Relaxed structures: SnO

A uniaxial stress strained a sheet of SnO in its plane, at right angles to a shortest lattice vector. Positive strain is tensile. The atoms and the rest of the lattice relaxed, so that the only stress is the imposed one.

A sheet of SnO, relaxed in PBEsol (VASP) (doubtful):
4
Lattice="0 3.3483 0 -3.7702 0 0 0 0 15.6903" pbc="T T F"
Sn -2.016 0 6.507
O -0.812 1.674 7.164
O -2.697 0 8.526
Sn -0.131 1.674 9.183

A sheet of SnO, relaxed in WC (GPAW):
4
Lattice="0 3.3334 0 -3.8253 0 0 0 0 15.6903" pbc="T T F"
Sn -2.03 0 6.516
O -0.839 1.667 7.179
O -2.752 0 8.512
Sn -0.117 1.667 9.174

A sheet of SnO, relaxed in rSCAN (VASP) (doubtful: it relaxed to a cell whose proportions differ from the given one's by over 8%):
4
Lattice="0 3.3186 0 -4.3128 0 0 0 0 15.6903" pbc="T T F"
Sn -2.163 0 6.553
O -1.071 1.659 7.318
O -3.228 0 8.372
Sn -0.007 1.659 9.137

A sheet of SnO, +1% uniaxial strain in its plane, at right angles to a shortest lattice vector, relaxed in PBEsol (VASP) (doubtful):
4
Lattice="0 3.3433 0 -3.8078 0 0 0 0 15.6903" pbc="T T F"
Sn -2.029 0 6.51
O -0.827 1.672 7.169
O -2.731 0 8.521
Sn -0.125 1.672 9.18

A sheet of SnO, +1% uniaxial strain in its plane, at right angles to a shortest lattice vector, relaxed in WC (GPAW):
4
Lattice="0 3.3281 0 -3.8626 0 0 0 0 15.6903" pbc="T T F"
Sn -2.043 0 6.519
O -0.854 1.664 7.184
O -2.785 0 8.507
Sn -0.112 1.664 9.171

A sheet of SnO, +1% uniaxial strain in its plane, at right angles to a shortest lattice vector, relaxed in rSCAN (VASP) (doubtful: it relaxed to a cell whose proportions differ from the given one's by over 8%):
4
Lattice="0 3.3193 0 -4.2883 0 0 0 0 15.6903" pbc="T T F"
Sn -2.158 0 6.55
O -1.058 1.66 7.308
O -3.202 0 8.382
Sn -0.014 1.66 9.14

A sheet of SnO, +2% uniaxial strain in its plane, at right angles to a shortest lattice vector, relaxed in PBEsol (VASP) (doubtful):
4
Lattice="0 3.3383 0 -3.8455 0 0 0 0 15.6903" pbc="T T F"
Sn -2.042 0 6.514
O -0.842 1.669 7.174
O -2.765 0 8.516
Sn -0.119 1.669 9.177

A sheet of SnO, +2% uniaxial strain in its plane, at right angles to a shortest lattice vector, relaxed in WC (GPAW):
4
Lattice="0 3.3236 0 -3.9009 0 0 0 0 15.6903" pbc="T T F"
Sn -2.056 0 6.523
O -0.869 1.662 7.189
O -2.82 0 8.501
Sn -0.106 1.662 9.167

A sheet of SnO, +2% uniaxial strain in its plane, at right angles to a shortest lattice vector, relaxed in rSCAN (VASP) (doubtful: it relaxed to a cell whose proportions differ from the given one's by over 8%):
4
Lattice="0 3.3143 0 -4.3308 0 0 0 0 15.6903" pbc="T T F"
Sn -2.17 0 6.553
O -1.078 1.657 7.323
O -3.243 0 8.367
Sn -0.005 1.657 9.137

A sheet of SnO, +4% uniaxial strain in its plane, at right angles to a shortest lattice vector, relaxed in PBEsol (VASP) (doubtful):
4
Lattice="0 3.3293 0 -3.9209 0 0 0 0 15.6903" pbc="T T F"
Sn -2.068 0 6.52
O -0.873 1.665 7.185
O -2.833 0 8.505
Sn -0.107 1.665 9.17

A sheet of SnO, +4% uniaxial strain in its plane, at right angles to a shortest lattice vector, relaxed in WC (GPAW):
4
Lattice="0 3.3146 0 -3.9774 0 0 0 0 15.6903" pbc="T T F"
Sn -2.083 0 6.53
O -0.9 1.657 7.201
O -2.889 0 8.489
Sn -0.094 1.657 9.161

A sheet of SnO, +4% uniaxial strain in its plane, at right angles to a shortest lattice vector, relaxed in rSCAN (VASP) (doubtful: it relaxed to a cell whose proportions differ from the given one's by over 8%):
4
Lattice="0 3.312 0 -4.4157 0 0 0 0 15.6903" pbc="T T F"
Sn -2.196 0 6.563
O -1.116 1.656 7.35
O -3.324 0 8.34
Sn -4.404 1.656 9.127

A sheet of SnO, +4% uniaxial strain in its plane, at right angles to a shortest lattice vector, other dimensions held, relaxed in PBEsol (VASP) (doubtful):
4
Lattice="0 3.3483 0 -3.9209 0 0 0 0 15.6903" pbc="T T F"
Sn -2.063 0 6.522
O -0.878 1.674 7.188
O -2.838 0 8.502
Sn -0.103 1.674 9.168

A sheet of SnO, +4% uniaxial strain in its plane, at right angles to a shortest lattice vector, other dimensions held, relaxed in WC (GPAW):
4
Lattice="0 3.3336 0 -3.9774 0 0 0 0 15.6903" pbc="T T F"
Sn -2.078 0 6.532
O -0.905 1.667 7.204
O -2.893 0 8.486
Sn -0.09 1.667 9.158

A sheet of SnO, +4% uniaxial strain in its plane, at right angles to a shortest lattice vector, other dimensions held, relaxed in rSCAN (VASP) (doubtful: it relaxed to a cell whose proportions differ from the given one's by over 8%):
4
Lattice="0 3.3229 0 -4.4157 0 0 0 0 15.6903" pbc="T T F"
Sn -2.191 0 6.564
O -1.121 1.661 7.353
O -3.328 0 8.337
Sn -4.399 1.661 9.127
